Relaxed structures: Ba2AgO6I

One point defect at a time was put into Ba2AgO6I: Ag vacancy; Ag-on-I antisite; Ba vacancy. The perfect cell has 40 atoms. Its lattice was held, and the atoms relaxed.

Ba2AgO6I (R-3), relaxed in vdW-DF3-opt2 (Quantum ESPRESSO):
{"group": "R-3", "cell": {"a": 6.054, "c": 14.464}, "sites": [["Ag", "3a", 0, 0, 0], ["Ba", "6c", 0, 0, 0.2498], ["I", "3b", 0, 0, 0.5], ["O", "18f", 0.0361, 0.5622, 0.2437]]}

Ba2AgO6I (R-3), relaxed in r2SCAN+D3(BJ)-ATM (our DFT code):
{"group": "R-3", "cell": {"a": 6.019, "c": 14.429}, "sites": [["Ag", "3a", 0, 0, 0], ["Ba", "6c", 0, 0, 0.2498], ["I", "3b", 0, 0, 0.5], ["O", "18f", 0.04, 0.561, 0.2423]]}

A neutral Ag vacancy in Ba2AgO6I (R-3), 40-atom cell, relaxed in r2SCAN (our DFT code):
{"group": "R-3", "cell": {"a": 12.081, "c": 14.462}, "sites": [["Ag", "9e", 0, 0.5, 0], ["Ba", "6c", 0, 0, 0.2453], ["Ba", "18f", 0.0102, 0.5051, 0.7486], ["I", "3b", 0, 0, 0.5], ["I", "9d", 0, 0.5, 0.5], ["O", "18f", 0.0161, 0.7435, 0.7597], ["O", "18f", 0.0206, 0.2459, 0.755], ["O", "18f", 0.0482, 0.1461, 0.4241], ["O", "18f", 0.0842, 0.8964, 0.9079]]}

A neutral Ag vacancy in Ba2AgO6I (R-3), 40-atom cell, relaxed in PBEsol (our DFT code):
{"group": "R-3", "cell": {"a": 12.011, "c": 14.322}, "sites": [["Ag", "9e", 0, 0.5, 0], ["Ba", "6c", 0, 0, 0.2459], ["Ba", "18f", 0.0109, 0.5055, 0.7488], ["I", "3b", 0, 0, 0.5], ["I", "9d", 0, 0.5, 0.5], ["O", "18f", 0.0137, 0.7386, 0.7593], ["O", "18f", 0.0198, 0.2418, 0.7529], ["O", "18f", 0.0449, 0.1474, 0.4227], ["O", "18f", 0.0815, 0.8953, 0.909]]}

A neutral Ag vacancy in Ba2AgO6I (R-3), 40-atom cell, relaxed in vdW-DF3-opt2 (Quantum ESPRESSO):
{"group": "R-3", "cell": {"a": 12.107, "c": 14.464}, "sites": [["Ag", "9e", 0, 0.5, 0], ["Ba", "6c", 0, 0, 0.2457], ["Ba", "18f", 0.0109, 0.5055, 0.7489], ["I", "3b", 0, 0, 0.5], ["I", "9d", 0, 0.5, 0.5], ["O", "18f", 0.013, 0.7399, 0.7595], ["O", "18f", 0.0197, 0.2437, 0.7525], ["O", "18f", 0.0465, 0.1481, 0.4227], ["O", "18f", 0.083, 0.8978, 0.9089]]}

A neutral Ag vacancy in Ba2AgO6I (R-3), 40-atom cell, relaxed in r2SCAN+D3(BJ)-ATM (our DFT code):
{"group": "R-3", "cell": {"a": 12.038, "c": 14.429}, "sites": [["Ag", "9e", 0, 0.5, 0], ["Ba", "6c", 0, 0, 0.2452], ["Ba", "18f", 0.0102, 0.505, 0.7487], ["I", "3b", 0, 0, 0.5], ["I", "9d", 0, 0.5, 0.5], ["O", "18f", 0.0156, 0.7442, 0.7596], ["O", "18f", 0.0203, 0.2468, 0.7548], ["O", "18f", 0.0494, 0.1467, 0.424], ["O", "18f", 0.0849, 0.8977, 0.9079]]}

A neutral Ag-on-I antisite in Ba2AgO6I (R-3), 40-atom cell, spin-polarized, relaxed in r2SCAN (our DFT code):
{"group": "R-3", "cell": {"a": 12.081, "c": 14.462}, "sites": [["Ag", "3a", 0, 0, 0], ["Ag", "3b", 0, 0, 0.5], ["Ag", "9e", 0, 0.5, 0], ["Ba", "6c", 0, 0, 0.2558], ["Ba", "18f", 0.0116, 0.5066, 0.248], ["I", "9d", 0, 0.5, 0.5], ["O", "18f", 0.0157, 0.2395, 0.7611], ["O", "18f", 0.023, 0.7435, 0.7536], ["O", "18f", 0.0703, 0.8825, 0.9082], ["O", "18f", 0.0767, 0.1665, 0.4165]]}

A neutral Ag-on-I antisite in Ba2AgO6I (R-3), 40-atom cell, spin-polarized, relaxed in PBEsol (our DFT code):
{"group": "R-3", "cell": {"a": 12.011, "c": 14.322}, "sites": [["Ag", "3a", 0, 0, 0], ["Ag", "3b", 0, 0, 0.5], ["Ag", "9e", 0, 0.5, 0], ["Ba", "6c", 0, 0, 0.2571], ["Ba", "18f", 0.0131, 0.5078, 0.2475], ["I", "9d", 0, 0.5, 0.5], ["O", "18f", 0.0147, 0.2368, 0.7589], ["O", "18f", 0.0209, 0.7394, 0.7526], ["O", "18f", 0.0665, 0.8815, 0.9092], ["O", "18f", 0.0747, 0.1675, 0.4164]]}

A neutral Ag-on-I antisite in Ba2AgO6I (R-3), 40-atom cell, spin-polarized, relaxed in r2SCAN+D3(BJ)-ATM (our DFT code):
{"group": "R-3", "cell": {"a": 12.038, "c": 14.429}, "sites": [["Ag", "3a", 0, 0, 0], ["Ag", "3b", 0, 0, 0.5], ["Ag", "9e", 0, 0.5, 0], ["Ba", "6c", 0, 0, 0.2559], ["Ba", "18f", 0.0114, 0.5065, 0.2479], ["I", "9d", 0, 0.5, 0.5], ["O", "18f", 0.0152, 0.2401, 0.761], ["O", "18f", 0.0224, 0.7442, 0.7536], ["O", "18f", 0.071, 0.8837, 0.9084], ["O", "18f", 0.077, 0.1665, 0.4165]]}

A neutral Ba vacancy in Ba2AgO6I (R-3), 40-atom cell, spin-polarized, relaxed in r2SCAN (our DFT code):
{"group": "R3", "cell": {"a": 12.081, "c": 14.462}, "sites": [["Ag", "3a", 0, 0, 0.0116], ["Ag", "9b", 0.0117, 0.5046, 0.9964], ["Ba", "3a", 0, 0, 0.7504], ["Ba", "9b", 0, 0.5018, 0.2494], ["Ba", "9b", 0.0004, 0.5007, 0.7497], ["I", "3a", 0, 0, 0.5016], ["I", "9b", 0.0047, 0.5024, 0.4993], ["O", "9b", 0.0148, 0.245, 0.7569], ["O", "9b", 0.0155, 0.7536, 0.7553], ["O", "9b", 0.0656, 0.1528, 0.4322], ["O", "9b", 0.0762, 0.3873, 0.9088], ["O", "9b", 0.0812, 0.9028, 0.9084], ["O", "9b", 0.0892, 0.6882, 0.9079], ["O", "9b", 0.1488, 0.0847, 0.5788], ["O", "9b", 0.1955, 0.0887, 0.0858]]}

A neutral Ba vacancy in Ba2AgO6I (R-3), 40-atom cell, spin-polarized, relaxed in PBEsol (our DFT code):
{"group": "R3", "cell": {"a": 12.011, "c": 14.322}, "sites": [["Ag", "3a", 0, 0, 0.0108], ["Ag", "9b", 0.0105, 0.5034, 0.9968], ["Ba", "3a", 0, 0, 0.7506], ["Ba", "9b", 0.0008, 0.5013, 0.7497], ["Ba", "9b", 0.164, 0.8304, 0.5825], ["I", "3a", 0, 0, 0.5013], ["I", "9b", 0.004, 0.502, 0.4994], ["O", "9b", 0.0131, 0.2392, 0.756], ["O", "9b", 0.014, 0.7472, 0.7537], ["O", "9b", 0.0599, 0.155, 0.4314], ["O", "9b", 0.0711, 0.3842, 0.9104], ["O", "9b", 0.0756, 0.8985, 0.9096], ["O", "9b", 0.0919, 0.6858, 0.9091], ["O", "9b", 0.1501, 0.0914, 0.58], ["O", "9b", 0.1938, 0.0821, 0.0838]]}

A neutral Ba vacancy in Ba2AgO6I (R-3), 40-atom cell, spin-polarized, relaxed in r2SCAN+D3(BJ)-ATM (our DFT code):
{"group": "R3", "cell": {"a": 12.038, "c": 14.429}, "sites": [["Ag", "3a", 0, 0, 0.0112], ["Ag", "9b", 0.0113, 0.5046, 0.9965], ["Ba", "3a", 0, 0, 0.7504], ["Ba", "9b", 0.0001, 0.5016, 0.2494], ["Ba", "9b", 0.0004, 0.5006, 0.7498], ["I", "3a", 0, 0, 0.5014], ["I", "9b", 0.0044, 0.5022, 0.4994], ["O", "9b", 0.0144, 0.2461, 0.7567], ["O", "9b", 0.015, 0.7545, 0.7554], ["O", "9b", 0.0673, 0.1533, 0.4318], ["O", "9b", 0.0769, 0.3887, 0.9088], ["O", "9b", 0.0823, 0.9041, 0.9085], ["O", "9b", 0.0883, 0.6878, 0.9082], ["O", "9b", 0.1493, 0.0835, 0.5788], ["O", "9b", 0.1948, 0.0896, 0.0858]]}
